Monoclinic Ba2Sr2SiGeS8 from first principles

Ba2Sr2SiGeS8 was derived from BaSrGeS4 (P21/m) by replacing 50% of the Ge by Pb in an ordered pattern, then replacing Pb by Si.

How was it computed?
We optimised the atoms and lattice with plane-wave HSE06 in VASP, keeping the symmetry. For comparison we relaxed it with r2SCAN (VASP) and the machine-learned potential PET-OMAD-S+D3(BJ).

Computing times, on virtual CPUs of a shared AMD EPYC server
Method | k-points | One run
HSE06 (VASP) | 2×2×2 | 6.5 min on 16 CPUs
r2SCAN (VASP) | 4×4×3 | 3.9 min on 8 CPUs
MS1 (VASP) | 4×4×3 | 16 min on 4 CPUs
ωB97X (VASP) | 2×2×2 | 4.6 min on 16 CPUs
PET-OMAD-S+D3(BJ) | n/a | under 1 s on 1 CPU
One run is the wall time to compute the 14-atom cell from scratch, at fixed geometry with those k-points, plus any analysis of its bands, orbitals and charges, which differs between methods. Semilocal runs correct the energies, forces and stresses of HSE06 (VASP) for a coarse k-mesh, and a single run's time leaves them out.

The formation energy's elemental references include the S8 molecule. The HSE06 k-mesh is coarse, which can put its gap about 0.1 eV off.

Where are the atoms?
The crystal is monoclinic (Pm). Its primitive cell in fractional coordinates:
a, b, c = 6.739, 6.76, 8.564 Å; α, β, γ = 90°, 108.27°, 90°
S 0.8919 0.75 0.0572
S 0.1044 0.25 0.9327
S 0.907 0.75 0.6462
S 0.0845 0.25 0.3597
S 0.4956 0.5037 0.2516
S 0.5124 0.5049 0.7509
S 0.5124 0.9951 0.7509
S 0.4956 0.9963 0.2516
Si 0.719 0.75 0.8048
Ge 0.2808 0.25 0.1953
Sr 0.2774 0.75 0.9489
Sr 0.723 0.25 0.0492
Ba 0.2215 0.75 0.4286
Ba 0.7746 0.25 0.5725

What does the calculation predict?
Property | HSE06 | r2SCAN | PET-OMAD-S+D3(BJ)
Band gap (eV) | 3.76 | 3.11 | n/a
Formation energy (eV/atom) | −1.677 | −1.789 | −1.725
Volume per atom (Å³) | 26.46 | 26.43 | 24.07
Bulk modulus (GPa) | n/a | n/a | 39

In HSE06 the gap is indirect; the valence edge is mainly S p. ωB97X typically makes a semiconductor's gap 4.2 eV too wide. The hybrid ωB97X in the program VASP disagrees on the band gap, giving 8.47 eV.

What is known of its stability?
At 0 K, PET-OMAD-S+D3(BJ) finds no imaginary vibration in a supercell of 56 atoms.